Relaxed structures: Cd4SSeTe2

A uniaxial stress strained Cd4SSeTe2 along [0001]. Positive strain is tensile. Indices refer to the conventional cell of the ordered crystal (P3m1). The atoms and the rest of the lattice relaxed, so that the only stress is the imposed one.

Cd4SSeTe2 (P3m1), relaxed in optB88-vdW (SIESTA):
{"group": "P3m1", "cell": {"a": 4.486, "c": 14.728}, "sites": [["Cd", "1a", 0, 0, 0.2737], ["Cd", "1a", 0, 0, 0.7319], ["Cd", "1c", "2/3", "1/3", 0.0032], ["Cd", "1c", "2/3", "1/3", 0.4925], ["S", "1a", 0, 0, 0.4483], ["Se", "1c", "2/3", "1/3", 0.6758], ["Te", "1a", 0, 0, 0.9273], ["Te", "1c", "2/3", "1/3", 0.1974]]}

Cd4SSeTe2 (P3m1), -2% uniaxial strain along [0001], relaxed in PBEsol (VASP):
{"group": "P3m1", "cell": {"a": 4.432, "c": 14.105}, "sites": [["Cd", "1a", 0, 0, 0.2722], ["Cd", "1a", 0, 0, 0.73], ["Cd", "1c", "2/3", "1/3", 0.0015], ["Cd", "1c", "2/3", "1/3", 0.4909], ["S", "1a", 0, 0, 0.4505], ["Se", "1c", "2/3", "1/3", 0.6777], ["Te", "1a", 0, 0, 0.9286], ["Te", "1c", "2/3", "1/3", 0.1987]]}

Cd4SSeTe2 (P3m1), -2% uniaxial strain along [0001], relaxed in optB88-vdW (SIESTA):
{"group": "P3m1", "cell": {"a": 4.516, "c": 14.434}, "sites": [["Cd", "1a", 0, 0, 0.2727], ["Cd", "1a", 0, 0, 0.73], ["Cd", "1c", "2/3", "1/3", 0.0017], ["Cd", "1c", "2/3", "1/3", 0.4911], ["S", "1a", 0, 0, 0.4504], ["Se", "1c", "2/3", "1/3", 0.6772], ["Te", "1a", 0, 0, 0.9282], ["Te", "1c", "2/3", "1/3", 0.1988]]}

Cd4SSeTe2 (P3m1), -1% uniaxial strain along [0001], relaxed in PBEsol (VASP):
{"group": "P3m1", "cell": {"a": 4.418, "c": 14.249}, "sites": [["Cd", "1a", 0, 0, 0.2725], ["Cd", "1a", 0, 0, 0.7311], ["Cd", "1c", "2/3", "1/3", 0.0023], ["Cd", "1c", "2/3", "1/3", 0.4917], ["S", "1a", 0, 0, 0.4494], ["Se", "1c", "2/3", "1/3", 0.677], ["Te", "1a", 0, 0, 0.9281], ["Te", "1c", "2/3", "1/3", 0.198]]}

Cd4SSeTe2 (P3m1), -1% uniaxial strain along [0001], relaxed in optB88-vdW (SIESTA):
{"group": "P3m1", "cell": {"a": 4.5, "c": 14.581}, "sites": [["Cd", "1a", 0, 0, 0.2732], ["Cd", "1a", 0, 0, 0.731], ["Cd", "1c", "2/3", "1/3", 0.0025], ["Cd", "1c", "2/3", "1/3", 0.4918], ["S", "1a", 0, 0, 0.4493], ["Se", "1c", "2/3", "1/3", 0.6764], ["Te", "1a", 0, 0, 0.9276], ["Te", "1c", "2/3", "1/3", 0.1981]]}

Cd4SSeTe2 (P3m1), +1% uniaxial strain along [0001], relaxed in PBEsol (VASP):
{"group": "P3m1", "cell": {"a": 4.39, "c": 14.537}, "sites": [["Cd", "1a", 0, 0, 0.2733], ["Cd", "1a", 0, 0, 0.7331], ["Cd", "1c", "2/3", "1/3", 0.0037], ["Cd", "1c", "2/3", "1/3", 0.4931], ["S", "1a", 0, 0, 0.4473], ["Se", "1c", "2/3", "1/3", 0.6758], ["Te", "1a", 0, 0, 0.9272], ["Te", "1c", "2/3", "1/3", 0.1965]]}

Cd4SSeTe2 (P3m1), +1% uniaxial strain along [0001], relaxed in optB88-vdW (SIESTA):
{"group": "P3m1", "cell": {"a": 4.472, "c": 14.876}, "sites": [["Cd", "1a", 0, 0, 0.2742], ["Cd", "1a", 0, 0, 0.7327], ["Cd", "1c", "2/3", "1/3", 0.0039], ["Cd", "1c", "2/3", "1/3", 0.4933], ["S", "1a", 0, 0, 0.4474], ["Se", "1c", "2/3", "1/3", 0.6753], ["Te", "1a", 0, 0, 0.9267], ["Te", "1c", "2/3", "1/3", 0.1967]]}

Cd4SSeTe2 (P3m1), +2% uniaxial strain along [0001], relaxed in PBEsol (VASP):
{"group": "P3m1", "cell": {"a": 4.376, "c": 14.681}, "sites": [["Cd", "1a", 0, 0, 0.2738], ["Cd", "1a", 0, 0, 0.7337], ["Cd", "1c", "2/3", "1/3", 0.0044], ["Cd", "1c", "2/3", "1/3", 0.4938], ["S", "1a", 0, 0, 0.4464], ["Se", "1c", "2/3", "1/3", 0.6752], ["Te", "1a", 0, 0, 0.9268], ["Te", "1c", "2/3", "1/3", 0.1958]]}

Cd4SSeTe2 (P3m1), +2% uniaxial strain along [0001], relaxed in optB88-vdW (SIESTA):
{"group": "P3m1", "cell": {"a": 4.459, "c": 15.023}, "sites": [["Cd", "1a", 0, 0, 0.2746], ["Cd", "1a", 0, 0, 0.7334], ["Cd", "1c", "2/3", "1/3", 0.0046], ["Cd", "1c", "2/3", "1/3", 0.4938], ["S", "1a", 0, 0, 0.4466], ["Se", "1c", "2/3", "1/3", 0.6746], ["Te", "1a", 0, 0, 0.9262], ["Te", "1c", "2/3", "1/3", 0.1962]]}

Cd4SSeTe2 (P3m1), +2% uniaxial strain along [0001], other dimensions held, relaxed in PBEsol (VASP):
{"group": "P3m1", "cell": {"a": 4.404, "c": 14.681}, "sites": [["Cd", "1a", 0, 0, 0.2734], ["Cd", "1a", 0, 0, 0.7334], ["Cd", "1c", "2/3", "1/3", 0.004], ["Cd", "1c", "2/3", "1/3", 0.4936], ["S", "1a", 0, 0, 0.4465], ["Se", "1c", "2/3", "1/3", 0.6756], ["Te", "1a", 0, 0, 0.9272], ["Te", "1c", "2/3", "1/3", 0.1962]]}

Cd4SSeTe2 (P3m1), +2% uniaxial strain along [0001], other dimensions held, relaxed in optB88-vdW (SIESTA):
{"group": "P3m1", "cell": {"a": 4.486, "c": 15.023}, "sites": [["Cd", "1a", 0, 0, 0.2743], ["Cd", "1a", 0, 0, 0.733], ["Cd", "1c", "2/3", "1/3", 0.0043], ["Cd", "1c", "2/3", "1/3", 0.4937], ["S", "1a", 0, 0, 0.4467], ["Se", "1c", "2/3", "1/3", 0.6749], ["Te", "1a", 0, 0, 0.9267], ["Te", "1c", "2/3", "1/3", 0.1964]]}
